Relaxed structures: Mg

In pure Mg, a fraction x of the Mg atoms was replaced by Ag. Every composition used one cell of 4 atoms, and the atoms and the lattice relaxed.

Mg (Cmcm), relaxed in PBE (VASP):
{"group": "Cmcm", "cell": {"a": 3.202, "b": 5.516, "c": 5.181}, "sites": [["Mg", "4c", 0, 0.3327, 0.25]]}
